Monoclinic Pb3SnTe4 from first principles

This crystal was derived from Pb3SnS4 (C2/m; itself made from PbS by substitution) by replacing S by Te.

r2SCAN: meta-GGA DFT (our DFT code), gave the structure
PBEsol: plane-wave DFT (our DFT code), relaxed for itself

Computing times, on virtual CPUs of a shared AMD EPYC server
Method | k-points | One run
r2SCAN (our DFT code) | 6×6×3 | 61 s on 1 CPU
r2SCAN (VASP) | 6×6×3 | not given
PBEsol (our DFT code) | 6×6×3 | 34 s on 1 CPU
LAK (VASP) | 6×6×3 | not given
HSE06 (our DFT code) | 4×4×2 | 61 s on 2 CPUs
HISS (our DFT code) | 4×4×2 | 75 s on 2 CPUs
G0W0@HSE06 (VASP) | 3×3×1 | not given
One run is the wall time to compute the 8-atom cell from scratch, at fixed geometry with those k-points, plus any analysis of its bands, orbitals and charges, which differs between methods. Semilocal runs correct the energies, forces and stresses of HSE06 (our DFT code) and HISS (our DFT code) for a coarse k-mesh, and a single run's time leaves them out.

Spin-orbit coupling is left out of the properties listed below, though the crystal holds Pb and Te. For the thermal conductivity, force constants were fitted to randomly displaced supercells, with k-meshes of their own, for the phonons' Boltzmann equation with three-phonon, four-phonon and isotope scattering. The crystal is perfect, ordered and at its 0 K volume, and conduction and scattering by electrons are left out. With r2SCAN or PBEsol, half of about 90 measured crystals came within a fifth and nine in ten within a factor of 2, not counting the softest and most anharmonic, for which no value is given. Heat that tunnels between modes is added, by Wigner's formula. Where vibrations are sensitive to thermal motion, as here, PBEsol has typically come out a sixth too low. A random alloy can conduct several times less than an ordered one, and tens of times less if its masses differ widely.

The crystal is monoclinic (C2/m). Its primitive cell in extended XYZ format, in Å:
8
Lattice="7.6174 -2.2954 -0.0037 7.6174 2.2954 -0.0037 -1.3887 0 7.8343" pbc="T T T"
Te 13.161 0 1.019
Te 4.9 0 4.859
Te 0.686 0 6.808
Te 8.946 0 2.968
Sn -0.694 0 3.917
Pb 10.417 0 5.871
Pb 3.429 0 1.956
Pb 7.617 0 -0.004

Property | r2SCAN | PBEsol
Band gap (eV) | 0.78 | 0.39
Formation energy (eV/atom) | −0.447 | −0.352
Volume per atom (Å³) | 34.24 | 32.85
Mean lattice thermal conductivity at 300 K (W/(m K)) | 0.748 | 1.757

In r2SCAN the gap is direct; the conduction edge is mainly Pb p, Sn p and Te s. GAM in the program VASP disagrees on the volume per atom, giving 38.16 Å³. LAK in the program VASP disagrees on the volume per atom, giving 36.88 Å³.

The measured highest zone-centre phonon is 35.7 cm⁻¹ at 300 K (Yakovlev et al., 2020; on samples of about this composition whose sites are disordered), while r2SCAN gives 107 cm⁻¹.

The polar vibrations of monochalcogenides of Ge, Sn or Pb are sensitive to the pseudopotential, the basis and, with a narrow gap or none, the k-mesh. Under one functional, two programs can differ on them by tens of cm⁻¹, and even on whether the cell is stable, so a difference between methods needn't come from the functional. At 0 K, r2SCAN finds a vibration that is very soft or unstable, though PBEsol finds no imaginary vibration at the zone centre.